Relaxed structures: MgZn5S5Se

One point defect at a time was put into MgZn5S5Se: S vacancy (site 1 of 5); S vacancy (site 3 of 5); Zn vacancy (site 5 of 5). The perfect cell has 36 atoms. Its lattice was held, and the atoms relaxed.

A neutral S vacancy (site 1 of 5) in MgZn5S5Se (P3m1), 36-atom cell, relaxed in r2SCAN:
35
Lattice="-5.8072 -3.3528 0 0 6.7056 0 0 0 -19.0242" pbc="T T T"
Se -1.932 -1.076 -18.13
Se -3.875 2.276 -18.13
Se 0 2.292 -18.072
Zn -1.885 -1.052 -15.689
Zn -3.923 2.301 -15.689
Zn 0 2.434 -15.59
S -3.877 -2.148 -14.948
S -1.93 1.205 -14.948
S 0 4.637 -14.737
Zn -3.541 -2.032 -12.698
Zn -2.266 1.321 -12.698
Zn 0 5.086 -12.218
S -3.924 0.036 -11.833
S -1.883 3.388 -11.833
Zn 0 6.421 -10.026
Zn -3.858 -0.155 -9.478
Zn -1.949 3.197 -9.478
S 0 1.979 -8.942
S -3.905 2.096 -8.83
S -1.902 5.449 -8.83
Zn 0 2.062 -6.584
Zn -3.895 2.123 -6.503
Zn -1.912 5.476 -6.503
S -1.939 1.008 -5.727
S 0 4.314 -5.737
S -3.868 4.36 -5.727
Mg -1.933 1.096 -3.266
Mg -3.874 4.449 -3.266
Mg 0 4.441 -3.272
S -3.871 -0.018 -2.352
S -1.936 3.335 -2.352
S 0 6.687 -2.352
Zn -3.883 0.033 -0.026
Zn 0 0.057 -0.02
Zn -1.924 3.385 -0.026

A neutral S vacancy (site 1 of 5) in MgZn5S5Se (P3m1), 36-atom cell, relaxed in PBEsol:
35
Lattice="-5.7753 -3.3344 0 0 6.6687 0 0 0 -18.9261" pbc="T T T"
Se -1.922 -1.074 -18.022
Se -3.853 2.261 -18.022
Se 0 2.278 -17.966
Zn -1.878 -1.053 -15.59
Zn -3.897 2.281 -15.59
Zn 0 2.412 -15.498
S -3.859 -2.144 -14.863
S -1.917 1.191 -14.863
S 0 4.605 -14.648
Zn -3.553 -2.043 -12.612
Zn -2.222 1.291 -12.612
Zn 0 5.057 -12.173
S -3.917 0.041 -11.775
S -1.858 3.375 -11.775
Zn 0 6.406 -9.98
Zn -3.838 -0.148 -9.441
Zn -1.937 3.187 -9.441
S 0 1.971 -8.907
S -3.889 2.095 -8.802
S -1.887 5.43 -8.802
Zn 0 2.053 -6.563
Zn -3.875 2.115 -6.485
Zn -1.9 5.449 -6.485
S -1.931 1.005 -5.719
S -3.845 4.34 -5.719
S 0 4.291 -5.73
Mg -1.922 1.094 -3.257
Mg -3.853 4.428 -3.257
Mg 0 4.421 -3.264
S -3.85 -0.015 -2.327
S -1.926 3.319 -2.327
S 0 6.652 -2.325
Zn -3.861 0.03 -0.016
Zn 0 0.055 -0.008
Zn -1.914 3.365 -0.016

A neutral S vacancy (site 1 of 5) in MgZn5S5Se (P3m1), 36-atom cell, relaxed in r2SCAN+D3(BJ)-ATM:
35
Lattice="-5.7877 -3.3415 0 0 6.683 0 0 0 -18.9358" pbc="T T T"
Se -1.927 -1.079 -18.04
Se -3.861 2.262 -18.04
Se 0 2.279 -17.984
Zn -1.883 -1.058 -15.606
Zn -3.904 2.283 -15.606
Zn 0 2.412 -15.512
S -3.868 -2.152 -14.87
S -1.92 1.189 -14.87
S 0 4.612 -14.665
Zn -3.57 -2.053 -12.614
Zn -2.218 1.288 -12.614
Zn 0 5.075 -12.184
S -3.919 0.037 -11.781
S -1.869 3.379 -11.781
Zn 0 6.426 -9.999
Zn -3.847 -0.143 -9.437
Zn -1.941 3.199 -9.437
S 0 1.98 -8.904
S -3.898 2.106 -8.799
S -1.89 5.447 -8.799
Zn 0 2.062 -6.555
Zn -3.884 2.126 -6.479
Zn -1.903 5.468 -6.479
S -1.935 1.014 -5.705
S 0 4.307 -5.716
S -3.852 4.355 -5.705
Mg -1.927 1.093 -3.254
Mg -3.861 4.435 -3.254
Mg 0 4.428 -3.26
S -3.858 -0.018 -2.342
S -1.929 3.323 -2.342
S 0 6.664 -2.341
Zn -3.87 0.027 -0.024
Zn 0 0.052 -0.016
Zn -1.918 3.369 -0.024

A neutral S vacancy (site 3 of 5) in MgZn5S5Se (P3m1), 36-atom cell, relaxed in r2SCAN:
35
Lattice="-5.8072 -3.3528 0 0 6.7056 0 0 0 -19.0242" pbc="T T T"
Se -5.768 -1.168 -18.177
Se -3.812 2.22 -18.177
Se -1.897 5.561 -18.17
Zn -5.805 -1.126 -15.709
Zn -3.867 2.23 -15.709
Zn -1.931 5.58 -15.706
S -1.933 1.113 -14.941
S -3.87 4.463 -14.941
S -0.001 4.466 -14.939
Zn -3.902 -2.235 -12.591
Zn -1.955 1.137 -12.591
Zn -0.045 4.491 -12.583
S -3.906 0.015 -11.861
S -0.032 0.023 -11.797
S -1.975 3.362 -11.797
Zn -3.97 0.052 -9.54
Zn -0.036 0.067 -9.429
Zn -2.015 3.343 -9.429
S -2.005 -1.082 -8.767
S -3.966 2.232 -8.66
S -0.049 2.312 -8.66
Zn -2.359 -0.878 -6.522
Zn -5.656 -0.642 -6.287
Zn -4.212 1.859 -6.287
S -1.935 1.216 -5.679
S -3.961 4.413 -5.679
Mg -5.67 1.034 -3.497
Mg -1.862 1.067 -3.243
Mg -3.795 4.424 -3.243
S -3.815 -0.037 -2.382
S -5.73 3.234 -2.44
S -1.799 3.338 -2.44
Zn -3.842 -0.022 -0.051
Zn -5.761 3.291 -0.096
Zn -1.864 3.336 -0.096

A neutral S vacancy (site 3 of 5) in MgZn5S5Se (P3m1), 36-atom cell, relaxed in PBEsol:
35
Lattice="-5.7753 -3.3344 0 0 6.6687 0 0 0 -18.9261" pbc="T T T"
Se -5.74 -1.165 -18.078
Se -3.79 2.212 -18.078
Se -1.893 5.534 -18.071
Zn -5.774 -1.12 -15.624
Zn -3.847 2.219 -15.624
Zn -1.922 5.551 -15.62
S -1.924 1.107 -14.859
S -3.85 4.44 -14.859
S -0.002 4.442 -14.859
Zn -3.88 -2.222 -12.524
Zn -1.945 1.13 -12.524
Zn -0.044 4.466 -12.517
S -3.884 0.015 -11.796
S -0.031 0.022 -11.734
S -1.964 3.343 -11.734
Zn -3.945 0.05 -9.486
Zn -0.036 0.066 -9.383
Zn -2.004 3.325 -9.383
S -1.992 -1.078 -8.724
S -3.944 2.22 -8.615
S -0.049 2.298 -8.615
Zn -2.342 -0.875 -6.486
Zn -5.64 -0.674 -6.257
Zn -4.165 1.88 -6.257
S -1.916 1.219 -5.656
S -3.943 4.377 -5.656
Mg -5.636 1.027 -3.555
Mg -1.851 1.063 -3.213
Mg -3.775 4.399 -3.213
S -3.81 -0.028 -2.366
S -5.7 3.197 -2.422
S -1.773 3.331 -2.422
Zn -3.829 -0.017 -0.051
Zn -5.732 3.269 -0.097
Zn -1.851 3.322 -0.097

A neutral S vacancy (site 3 of 5) in MgZn5S5Se (P3m1), 36-atom cell, relaxed in r2SCAN+D3(BJ)-ATM:
35
Lattice="-5.7877 -3.3415 0 0 6.683 0 0 0 -18.9358" pbc="T T T"
Se -5.75 -1.166 -18.095
Se -3.798 2.213 -18.095
Se -1.893 5.543 -18.087
Zn -5.785 -1.123 -15.636
Zn -3.854 2.223 -15.636
Zn -1.925 5.562 -15.633
S -1.926 1.109 -14.871
S -3.857 4.448 -14.871
S 0 4.451 -14.87
Zn -3.888 -2.228 -12.531
Zn -1.948 1.133 -12.531
Zn -0.044 4.476 -12.522
S -3.892 0.014 -11.804
S -0.03 0.022 -11.739
S -1.968 3.349 -11.739
Zn -3.953 0.05 -9.49
Zn -0.034 0.067 -9.382
Zn -2.009 3.33 -9.382
S -1.994 -1.081 -8.723
S -3.953 2.224 -8.614
S -0.048 2.304 -8.614
Zn -2.339 -0.882 -6.483
Zn -5.648 -0.637 -6.251
Zn -4.206 1.861 -6.251
S -1.929 1.217 -5.653
S -3.952 4.396 -5.653
Mg -5.652 1.031 -3.513
Mg -1.855 1.064 -3.224
Mg -3.783 4.409 -3.224
S -3.808 -0.034 -2.378
S -5.712 3.217 -2.435
S -1.787 3.331 -2.435
Zn -3.832 -0.02 -0.055
Zn -5.742 3.278 -0.1
Zn -1.856 3.327 -0.1

A neutral Zn vacancy (site 5 of 5) in MgZn5S5Se (P3m1), 36-atom cell, spin-polarized, relaxed in r2SCAN:
{"group": "P31m", "cell": {"a": 6.706, "c": 19.024}, "sites": [["Mg", "3c", 0, 0.3329, 0.1742], ["S", "1a", 0, 0, 0.4628], ["S", "2b", "1/3", "2/3", 0.4622], ["S", "3c", 0, 0.3336, 0.7852], ["S", "3c", 0, 0.339, 0.3015], ["S", "3c", 0, 0.6667, 0.1245], ["S", "3c", 0, 0.667, 0.6231], ["Se", "1a", 0, 0, 0.9534], ["Se", "2b", "1/3", "2/3", 0.9536], ["Zn", "1a", 0, 0, 0.8239], ["Zn", "2b", "1/3", "2/3", 0.3377], ["Zn", "2b", "1/3", "2/3", 0.8241], ["Zn", "3c", 0, 0.3331, 0.6612], ["Zn", "3c", 0, 0.6668, 0.004], ["Zn", "3c", 0, 0.6693, 0.498]]}

A neutral Zn vacancy (site 5 of 5) in MgZn5S5Se (P3m1), 36-atom cell, spin-polarized, relaxed in PBEsol:
{"group": "P31m", "cell": {"a": 6.669, "c": 18.926}, "sites": [["Mg", "3c", 0, 0.3331, 0.1756], ["S", "1a", 0, 0, 0.4591], ["S", "2b", "1/3", "2/3", 0.4627], ["S", "3c", 0, 0.3335, 0.7848], ["S", "3c", 0, 0.3351, 0.3034], ["S", "3c", 0, 0.6667, 0.1244], ["S", "3c", 0, 0.6671, 0.6227], ["Se", "1a", 0, 0, 0.953], ["Se", "2b", "1/3", "2/3", 0.9531], ["Zn", "1a", 0, 0, 0.8235], ["Zn", "2b", "1/3", "2/3", 0.3382], ["Zn", "2b", "1/3", "2/3", 0.8236], ["Zn", "3c", 0, 0.3332, 0.6607], ["Zn", "3c", 0, 0.6667, 0.004], ["Zn", "3c", 0, 0.6731, 0.4975]]}

A neutral Zn vacancy (site 5 of 5) in MgZn5S5Se (P3m1), 36-atom cell, spin-polarized, relaxed in r2SCAN+D3(BJ)-ATM:
{"group": "P31m", "cell": {"a": 6.683, "c": 18.936}, "sites": [["Mg", "3c", 0, 0.3324, 0.1748], ["S", "1a", 0, 0, 0.461], ["S", "2b", "1/3", "2/3", 0.4622], ["S", "3c", 0, 0.3335, 0.7851], ["S", "3c", 0, 0.3357, 0.3022], ["S", "3c", 0, 0.6663, 0.1249], ["S", "3c", 0, 0.6672, 0.6228], ["Se", "1a", 0, 0, 0.9534], ["Se", "2b", "1/3", "2/3", 0.9536], ["Zn", "1a", 0, 0, 0.8238], ["Zn", "2b", "1/3", "2/3", 0.3376], ["Zn", "2b", "1/3", "2/3", 0.824], ["Zn", "3c", 0, 0.3333, 0.6609], ["Zn", "3c", 0, 0.6667, 0.0042], ["Zn", "3c", 0, 0.6703, 0.4975]]}
